Relaxed structures: BeTiNi2

The amount of W in BeTiNi2 was varied, by putting it in place of one Ti atom in cells of 32 and 16 atoms. In each cell the atoms and the lattice relaxed.

W substituting for Ti in BeTiNi2 (P4/mmm), 12.5% W, relaxed in PBEsol (VASP):
{"group": "I4/mmm", "cell": {"a": 7.324, "c": 12.746}, "sites": [["Be", "4d", 0, 0.5, 0.25], ["Be", "4e", 0, 0, 0.2509], ["Be", "8f", 0.25, 0.25, 0.25], ["Ni", "16n", 0, 0.2497, 0.1478], ["Ni", "16n", 0, 0.2503, 0.3538], ["Ti", "2b", 0, 0, 0.5], ["Ti", "4c", 0, 0.5, 0], ["Ti", "8h", 0.2461, 0.2461, 0], ["W", "2a", 0, 0, 0]]}

W substituting for Ti in BeTiNi2 (P4/mmm), 25% W, relaxed in PBEsol (VASP):
{"group": "I4/mmm", "cell": {"a": 5.179, "c": 12.744}, "sites": [["Be", "4d", 0, 0.5, 0.25], ["Be", "4e", 0, 0, 0.2502], ["Ni", "16m", 0.2495, 0.2495, 0.1471], ["Ti", "2b", 0, 0, 0.5], ["Ti", "4c", 0, 0.5, 0], ["W", "2a", 0, 0, 0]]}
